Magnetic moments of MnFeNiO4 (Imma)

The starting structure is Materials Project mp-1221897.

Method
VASP relaxed the atoms and the lattice in PBE+U, with PBE PAW potentials (O, Mn_pv, Fe_pv, Ni_pv), a 520 eV cutoff, Gaussian smearing of 0.05 eV, U = 3.9 eV on Mn d, U = 5.3 eV on Fe d, U = 6.2 eV on Ni d and 5×5×5 k-points along the computed cell's own vectors. r2SCAN was run once at that geometry, with no U, from the same starting spins. The spins are collinear and spin–orbit coupling is left out, so no moment has an orbital part. An atom's moment is the part within a sphere round it, so the atoms' moments needn't add up to the cell's. In a test, such moments on V to Ni lay typically 0.2 to 0.4 μB from measured ordered moments. In a test, a search of spin orders like the one below ended with antiparallel spins for three in four known antiferromagnets, and with parallel ones for seven in eight ferromagnets.

Computing times, on virtual CPUs of a shared Intel Xeon server
Method | k-points | Work | Runs | Total CPU time
PBE+U (VASP) | 5×5×5 | 1 cell of 14 atoms, relaxed | 14 | 2.7 h
r2SCAN (VASP) | 5×5×5 | 1 cell of 14 atoms, fixed geometry | 1 | 36 min
A total includes any relaxation, mostly from another method's geometry, and further runs for band edges, spin states, other properties or references, whose cells and meshes can differ.

A machine-learned potential finds that the relaxed structure, once disturbed, distorts and gains about 10 meV per atom or more. The PBE+U formation energy is against the pure elements, each relaxed by the same method but with no U on Mn, Fe or Ni. It includes the fitted corrections of Wang et al. (2021) that the Materials Project uses: −0.687 eV for each O, −1.668 eV for each Mn, −2.256 eV for each Fe and −2.541 eV for each Ni. In a test on known compounds, such values lay typically 0.05 eV per atom from measured enthalpies, and over 0.18 in one case of ten. It doesn't show whether the crystal is stable against other compounds.

Structure
The crystal is orthorhombic, Imma (No. 74), with a = 6.004 Å, b = 6.118 Å, c = 8.212 Å. These and the sites are of the conventional cell, and the computed one has 14 atoms.

Element | Site | Position | Spin moment in PBE+U (μB) | Spin moment in r2SCAN (μB)
O | 8i | 0.2611, 1/4, 0.0018 | −0.08 | −0.06
O | 8h | 0, 0.0136, 0.7342 | −0.08 | −0.05
Mn | 4b | 0, 0, 1/2 | 3.78 | 3.60
Fe | 4e | 0, 1/4, 0.1341 | −4.18 | −3.91
Ni | 4d | 1/4, 1/4, 3/4 | 1.74 | 1.59

Results
Net spin moment of the 14-atom cell: PBE+U gives 2.00 μB, r2SCAN gives 2.00 μB
Formation energy: PBE+U gives −1.694 eV/atom
Volume: PBE+U gives 10.77 Å³ per atom

In PBE+U the state given has antiparallel spins that don't cancel, and a gap at the computed k-points. Its spins started with sizes of 5 μB on Mn, 5 μB on Fe and 3 μB on Ni. The crystal was first relaxed from a start with parallel spins, and two other patterns of signs were then tried at that geometry. The lower lay 120 meV per atom of Fe, Mn or Ni below the first state, so it was relaxed in its turn and is the one given. The first had parallel spins, with a net moment of 22.00 μB for this cell. An order that wasn't tried may lie lower. The relaxation kept the symmetry of the atoms and their starting spins. Any distortions of under 0.02 Å were then averaged out.